Computed properties of Ta3Mo3C5N (P2)

Ta3Mo3C5N was modelled from MoN (P-6m2) by making a 3 + 3 superlattice of Mo and Ta (10-10) planes, then rearranging the Ta and Mo atoms into a pattern of space group Pmm2, then replacing 83.3% of the N by C in an ordered pattern.

How was it computed?
The geometry is from r2SCAN (our DFT code, 500 eV cutoff) under symmetry constraints. Values from the hybrid HSE06 (our DFT code) and the machine-learned potential PET-OMAD-S follow a separate relaxation.

Computing times, on virtual CPUs of a shared AMD EPYC server
Method | k-points | One run
r2SCAN (our DFT code) | 9×7×6 | 2.6 min on 1 CPU
OFR2 (VASP) | 9×7×6 | not given
HSE06 (our DFT code) | 9×7×6 | 2.6 min on 8 CPUs
PET-OMAD-S | n/a | under 1 s on 1 CPU
One run is the wall time to compute the 12-atom cell from scratch, at fixed geometry with those k-points, plus any analysis of its bands, orbitals and charges, which differs between methods.

The formation energy's elemental references include diamond-cubic C. HSE06 tends to make a metal's bands too wide and its moments too large, so a GGA is often nearer to measurement. The density of states is a broadened average over interpolated bands, and can be 20% or more from the value at the Fermi level itself.

What does the calculation predict?
Method | Formation energy (eV/atom) | Volume per atom (Å³) | Bulk modulus (GPa) | Density of states within 0.4 eV of E_F (states/eV per atom)
r2SCAN | −0.397 | 10.80 | 338 | 0.48
HSE06 | −0.349 | 10.64 | n/a | 0.40
PET-OMAD-S | −0.422 | 10.62 | 306 | n/a

It has no band gap in r2SCAN, and the states at the Fermi level are mainly Mo d and Ta d. It has none in HSE06 either.

What is known of its stability?
At 0 K, PBEsol in our DFT code finds no imaginary vibration at the zone centre. Its r2SCAN energy of mixing from TaMoN2 and TaMoC2 in the Pmm2 structure is −48 meV/atom.

Where are the atoms?
The crystal is monoclinic (P2). Its primitive cell in extended XYZ format, in Å:
12
Lattice="2.971 2.8437 0.0028 -0.0049 0 5.1158 2.9704 -5.6866 0.0028" pbc="T T T"
C 1.491 1.413 0.846
C 4.455 -1.421 0.855
C 1.478 -1.412 0.846
C 2.971 -4.26 3.343
C 2.964 -1.426 3.343
N 2.968 1.422 3.366
Ta 2.966 -2.843 5.096
Ta 2.965 -0.002 5.077
Ta 2.966 -5.684 5.077
Mo 4.454 -2.838 2.518
Mo 4.453 -0.004 2.518
Mo 1.483 0 2.507